Relaxed structures: Ge2Si5

One point defect at a time was put into Ge2Si5: Si vacancy (site 1 of 10); Si vacancy (site 4 of 10); Ge-on-Si antisite (site 9 of 10). The perfect cell has 28 atoms. Its lattice was held, and the atoms relaxed.

Ge2Si5 (P1), relaxed in PBEsol (GPAW):
28
Lattice="-6.4524 1.9483 -0.0012 0 7.7931 0 1.1709 -3.8966 -11.6158" pbc="T T T"
Si -1.191 0.001 -11.162
Si -1.191 3.897 -11.162
Si -3.5 0 -10.765
Si -3.5 3.896 -10.765
Ge -4.116 1.948 -9.51
Ge -4.116 5.845 -9.51
Si -0.041 0 -9.109
Si -0.041 3.897 -9.109
Si -0.6 -1.948 -7.887
Si -0.6 1.949 -7.887
Si -2.915 1.948 -7.42
Si -2.915 5.845 -7.42
Si -3.516 0 -6.219
Si -3.516 3.896 -6.219
Si -5.848 0 -5.863
Si -5.848 3.896 -5.863
Ge -0.004 0 -4.597
Ge -0.004 3.897 -4.597
Si -2.374 0 -4.154
Si -2.374 3.896 -4.154
Si -2.939 1.948 -2.94
Si -2.939 5.845 -2.94
Si -5.247 1.948 -2.521
Si -5.247 5.844 -2.521
Ge -5.825 3.897 -1.253
Ge -5.825 7.793 -1.253
Ge -1.788 1.948 -0.824
Ge -1.788 5.845 -0.824

A neutral Si vacancy (site 1 of 10) in Ge2Si5 (P1), 28-atom cell, relaxed in PBEsol (GPAW):
27
Lattice="-6.4524 1.9483 -0.0012 0 7.7931 0 1.1709 -3.8966 -11.6158" pbc="T T T"
Si -1.145 -0.017 -11.052
Si -1.117 3.959 -10.979
Si -3.48 -0.014 -10.75
Si -3.453 3.921 -10.664
Ge -4.088 1.938 -9.443
Ge -4.072 5.875 -9.39
Si -0.007 0.005 -8.953
Si -0.002 4.045 -8.842
Si -0.581 1.99 -7.795
Si -0.52 -1.793 -7.435
Si -2.918 1.895 -7.303
Si -2.908 5.922 -7.249
Si -3.478 3.9 -6.152
Si -3.705 0.002 -6.035
Si -5.806 3.866 -5.792
Ge 0.071 -0.302 -4.917
Ge 0.12 3.984 -4.655
Si -2.289 -0.046 -4.148
Si -2.265 3.919 -4.101
Si -2.845 1.919 -2.933
Si -2.86 5.849 -2.836
Si -5.214 1.842 -2.672
Si -5.19 5.845 -2.508
Ge -5.792 3.819 -1.32
Ge -5.749 7.787 -1.197
Ge -1.749 1.948 -0.769
Ge -1.712 5.873 -0.669

A neutral Si vacancy (site 4 of 10) in Ge2Si5 (P1), 28-atom cell, relaxed in PBEsol (GPAW):
27
Lattice="-6.4524 1.9483 -0.0012 0 7.7931 0 1.1709 -3.8966 -11.6158" pbc="T T T"
Si -1.119 3.885 -11.219
Si -1.161 0.004 -11.145
Si -3.495 0.028 -10.86
Si -3.483 3.84 -10.918
Ge -4.111 5.819 -9.63
Ge -4.089 1.951 -9.529
Si -0.019 0.004 -9.053
Si -0.033 3.89 -9.12
Si -0.6 -1.976 -7.849
Si -0.594 1.975 -7.826
Si -2.94 5.838 -7.463
Si -2.927 1.96 -7.393
Si -3.537 -0.016 -6.211
Si -3.539 3.92 -6.186
Si -5.862 7.751 -5.779
Si 0.565 2.023 -5.729
Ge -0.033 -0.009 -4.571
Ge -0.008 3.954 -4.29
Si -2.436 -0.048 -4.103
Si -2.469 3.987 -4.056
Si -2.957 1.96 -2.949
Si -3.191 5.877 -2.782
Si -5.255 1.934 -2.509
Ge -5.691 7.527 -1.562
Ge -5.725 4.068 -1.458
Ge -1.707 1.982 -0.863
Ge -1.692 5.804 -0.87

A neutral Ge-on-Si antisite (site 9 of 10) in Ge2Si5 (P1), 28-atom cell, relaxed in PBEsol (GPAW):
28
Lattice="-6.4524 1.9483 -0.0012 0 7.7931 0 1.1709 -3.8966 -11.6158" pbc="T T T"
Si -1.195 3.895 -11.162
Si -1.191 0.003 -11.147
Si -3.502 0.001 -10.762
Si -3.504 3.895 -10.774
Ge -4.118 1.953 -9.516
Ge -4.12 5.84 -9.519
Si -0.039 0.001 -9.1
Si -0.042 3.895 -9.111
Si -0.601 -1.95 -7.89
Si -0.6 1.951 -7.885
Si -2.917 1.953 -7.429
Si -2.914 5.839 -7.435
Si -3.528 -0.004 -6.258
Si -3.512 3.9 -6.221
Si -5.848 -0.007 -5.871
Si -5.842 3.903 -5.867
Ge 0.037 0.001 -4.606
Ge -0.002 3.897 -4.594
Ge -2.371 0 -4.154
Si -2.373 3.897 -4.154
Si -2.942 1.976 -2.915
Si -2.948 5.817 -2.919
Si -5.246 1.954 -2.514
Si -5.253 5.838 -2.517
Ge -5.827 7.793 -1.259
Ge -5.834 3.897 -1.245
Ge -1.79 1.954 -0.807
Ge -1.787 5.839 -0.815
